Trigonal HfTa3Nb2C3 from first principles

HfTa3Nb2C3 was derived from TiTa3Nb2C3 (P3m1; itself made from Nb2C by substitution) by replacing Ti by Hf.

Method
The geometry is from r2SCAN (our DFT code, 500 eV cutoff) under symmetry constraints. Single-point runs followed with the hybrid HSE06 (our DFT code). Values from PBEsol (our DFT code) follow a separate relaxation.

Computing times, on virtual CPUs of a shared AMD EPYC server
Method | k-points | One run
r2SCAN (our DFT code) | 12×12×2 | 65 s on 1 CPU
PBEsol (our DFT code) | 12×12×2 | 39 s on 1 CPU
MS2 (GPAW) | 12×12×2 | not given
HSE06 (our DFT code) | 11×11×2 | 76 s on 4 CPUs
One run is the wall time to compute the 9-atom cell from scratch, at fixed geometry with those k-points, plus any analysis of its bands, orbitals and charges, which differs between methods.

In a related crystal, the density of states at E_F still moved on a denser k-mesh. The formation energy's elemental references include diamond-cubic C. HSE06 tends to make a metal's bands too wide and its moments too large, so a GGA is often nearer to measurement. The density of states is a broadened average over interpolated bands, and can be 20% or more from the value at the Fermi level itself.

Properties
Property | r2SCAN | HSE06 | PBEsol
Formation energy (eV/atom) | −0.689 | n/a | −0.618
Volume per atom (Å³) | 14.25 | n/a | 13.99
Density of states at E_F (states/eV per atom) | 0.43 | 0.36 | 0.50

It has no band gap in r2SCAN, and the states at the Fermi level are mainly Ta d and Nb d. It has none in HSE06 either.

Stability
At 0 K, PBEsol finds an imaginary vibration in a supercell of 450 atoms, which may only come from too few k-points.

Structure
{"space_group": "P3m1 (No. 156)", "abc_angstrom": [3.138, 3.138, 15.045], "angles": [90, 90, 120], "sites": [["C", "1a", 0, 0, 0.0013], ["C", "1a", 0, 0, 0.3266], ["C", "1a", 0, 0, 0.669], ["Hf", "1b", 0.3333, 0.6667, 0.4177], ["Nb", "1c", 0.6667, 0.3333, 0.9176], ["Nb", "1b", 0.3333, 0.6667, 0.7523], ["Ta", "1c", 0.6667, 0.3333, 0.2456], ["Ta", "1b", 0.3333, 0.6667, 0.0834], ["Ta", "1c", 0.6667, 0.3333, 0.5864]]}